Relaxed structures: Cu4AuSn

In Cu4AuSn, every Au atom was replaced by Ni, Pd or Ag. Each began in the structure of Cu4AuSn, and the atoms and the lattice relaxed within its symmetry.

Cu4AuSn (C2), relaxed in HSE12s:
{"group": "C2", "cell": {"a": 8.098, "b": 4.839, "c": 5.328, "beta": 122.27}, "sites": [["Au", "2a", 0, 0.3178, 0], ["Cu", "4c", 0.1615, 0.0049, 0.4981], ["Cu", "4c", 0.1634, 0.8281, 0.0035], ["Sn", "2b", 0, 0.5162, 0.5]]}

Cu4AuSn (C2), relaxed in HSE06:
{"group": "C2", "cell": {"a": 8.079, "b": 4.817, "c": 5.326, "beta": 122.37}, "sites": [["Au", "2a", 0, 0.3176, 0], ["Cu", "4c", 0.1618, 0.0048, 0.4998], ["Cu", "4c", 0.1632, 0.8284, 0.0036], ["Sn", "2b", 0, 0.516, 0.5]]}

Cu4NiSn (C2), relaxed in PBEsol:
{"group": "C2", "cell": {"a": 7.969, "b": 4.524, "c": 4.925, "beta": 120.98}, "sites": [["Cu", "4c", 0.1597, 0.8455, 0.9951], ["Cu", "4c", 0.1705, 0.994, 0.5041], ["Ni", "2a", 0, 0.332, 0], ["Sn", "2b", 0, 0.489, 0.5]]}

Cu4NiSn (C2), relaxed in HSE12s:
{"group": "C2", "cell": {"a": 8.145, "b": 4.576, "c": 4.99, "beta": 120.82}, "sites": [["Cu", "4c", 0.1607, 0.8483, 0.9917], ["Cu", "4c", 0.17, 0.9885, 0.4986], ["Ni", "2a", 0, 0.3462, 0], ["Sn", "2b", 0, 0.4802, 0.5]]}

Cu4NiSn (C2), relaxed in HSE06:
{"group": "C2", "cell": {"a": 8.093, "b": 4.58, "c": 4.982, "beta": 120.81}, "sites": [["Cu", "4c", 0.1607, 0.8463, 0.9929], ["Cu", "4c", 0.1697, 0.9915, 0.4998], ["Ni", "2a", 0, 0.3404, 0], ["Sn", "2b", 0, 0.4841, 0.5]]}

Cu4PdSn (C2), relaxed in PBEsol:
{"group": "C2", "cell": {"a": 7.964, "b": 4.676, "c": 5.052, "beta": 120.83}, "sites": [["Cu", "4c", 0.1623, 0.8356, 0.0003], ["Cu", "4c", 0.1651, 0.9998, 0.504], ["Pd", "2a", 0, 0.3252, 0], ["Sn", "2b", 0, 0.5039, 0.5]]}

Cu4PdSn (C2), relaxed in HSE12s:
{"group": "C2", "cell": {"a": 8.181, "b": 4.699, "c": 5.156, "beta": 120.92}, "sites": [["Cu", "4c", 0.164, 0.8408, 0.9951], ["Cu", "4c", 0.1649, 0.9937, 0.4972], ["Pd", "2a", 0, 0.3369, 0], ["Sn", "2b", 0, 0.4942, 0.5]]}

Cu4PdSn (C2), relaxed in HSE06:
{"group": "C2", "cell": {"a": 8.145, "b": 4.699, "c": 5.144, "beta": 120.98}, "sites": [["Cu", "4c", 0.1636, 0.8398, 0.996], ["Cu", "4c", 0.1648, 0.995, 0.4985], ["Pd", "2a", 0, 0.3344, 0], ["Sn", "2b", 0, 0.4962, 0.5]]}

Cu4AgSn (C2), relaxed in PBEsol:
{"group": "C2", "cell": {"a": 7.979, "b": 4.732, "c": 5.215, "beta": 122.07}, "sites": [["Ag", "2a", 0, 0.3167, 0], ["Cu", "4c", 0.1631, 0.8291, 0.0047], ["Cu", "4c", 0.1634, 0.0052, 0.5053], ["Sn", "2b", 0, 0.5145, 0.5]]}

Cu4AgSn (C2), relaxed in HSE12s:
{"group": "C2", "cell": {"a": 8.071, "b": 4.857, "c": 5.395, "beta": 123.01}, "sites": [["Ag", "2a", 0, 0.3171, 0], ["Cu", "4c", 0.1599, 0.0075, 0.4956], ["Cu", "4c", 0.1637, 0.8245, 0.0054], ["Sn", "2b", 0, 0.519, 0.5]]}

Cu4AgSn (C2), relaxed in HSE06:
{"group": "C2", "cell": {"a": 8.045, "b": 4.838, "c": 5.375, "beta": 122.99}, "sites": [["Ag", "2a", 0, 0.3169, 0], ["Cu", "4c", 0.1603, 0.0074, 0.4972], ["Cu", "4c", 0.1634, 0.8248, 0.0053], ["Sn", "2b", 0, 0.5186, 0.5]]}

Cu4NiSn (C2), held on the lattice of Cu4AuSn, relaxed in r2SCAN:
{"group": "C2", "cell": {"a": 8.06, "b": 4.741, "c": 5.25, "beta": 121.77}, "sites": [["Cu", "4c", 0.1595, 0.8423, 0.9924], ["Cu", "4c", 0.1676, 0.9968, 0.5003], ["Ni", "2a", 0, 0.331, 0], ["Sn", "2b", 0, 0.4908, 0.5]]}

Cu4NiSn (C2), held on the lattice of Cu4AuSn, relaxed in PBEsol:
{"group": "C2", "cell": {"a": 8.015, "b": 4.719, "c": 5.216, "beta": 121.78}, "sites": [["Cu", "4c", 0.1594, 0.8417, 0.9929], ["Cu", "4c", 0.1681, 0.9976, 0.5023], ["Ni", "2a", 0, 0.3295, 0], ["Sn", "2b", 0, 0.4919, 0.5]]}

Cu4NiSn (C2), held on the lattice of Cu4AuSn, relaxed in HSE12s:
{"group": "C2", "cell": {"a": 8.099, "b": 4.84, "c": 5.326, "beta": 122.24}, "sites": [["Cu", "4c", 0.1626, 0.836, 0.9925], ["Cu", "4c", 0.1654, 0.9972, 0.4949], ["Ni", "2a", 0, 0.3446, 0], ["Sn", "2b", 0, 0.489, 0.5]]}

Cu4NiSn (C2), held on the lattice of Cu4AuSn, relaxed in HSE06:
{"group": "C2", "cell": {"a": 8.079, "b": 4.817, "c": 5.326, "beta": 122.37}, "sites": [["Cu", "4c", 0.1619, 0.8377, 0.9922], ["Cu", "4c", 0.166, 0.9984, 0.4968], ["Ni", "2a", 0, 0.3371, 0], ["Sn", "2b", 0, 0.4908, 0.5]]}
